Crystal record: La3Cu4In4 (I-43m)

La3Cu4In4 was derived from La3Cu4Ga4 (I-43m) by replacing Ga by In.

VASP relaxed the cell in r2SCAN, with PBE PAW potentials (Cu, In_d, La), a 500 eV cutoff, Gaussian smearing of 0.1 eV. That geometry also served for OFR2 (VASP). A copy was also relaxed with PBEsol (Quantum ESPRESSO) and the machine-learned potential PET-OMat-S.

Computing times, on virtual CPUs of a shared Intel Xeon server
Method | k-points | One run
r2SCAN (VASP) | 6×6×6 | not given
PBEsol (Quantum ESPRESSO) | 6×6×6 | 7 min on 8 CPUs
OFR2 (VASP) | 6×6×6 | not given
PET-OMat-S | n/a | under 1 s on 1 CPU
One run is the wall time to compute the 11-atom cell from scratch, at fixed geometry with those k-points, plus any analysis of its bands, orbitals and charges, which differs between methods.

OFR2 is an orbital-free form of r2SCAN, made for metals, which takes the density's Laplacian in place of the kinetic energy density. The density of states is a broadened average over interpolated bands, and can be 20% or more from the value at the Fermi level itself.

Cubic, I-43m (No. 217), with a = 7.973 Å
Cu 8c (0.114, 0.114, 0.886)
In 8c (0.204, 0.204, 0.204)
La 6b (0, 0, 1/2)

At 0 K, PET-OMat-S finds no imaginary vibration at the zone centre.

Property | Method and value
Formation energy (eV/atom) | r2SCAN gives −0.381, PBEsol gives −0.312, PET-OMat-S gives −0.293
Volume per atom (Å³) | r2SCAN gives 23.04, PBEsol gives 22.19, PET-OMat-S gives 23.45
Bulk modulus (GPa) | PET-OMat-S gives 66
Density of states within 0.4 eV of E_F (states/eV per atom) | r2SCAN gives 0.45, PBEsol gives 0.52, OFR2 gives 0.51

It has no band gap in r2SCAN. r2SCAN in the program GPAW has no result, as it didn't converge within the allowed steps.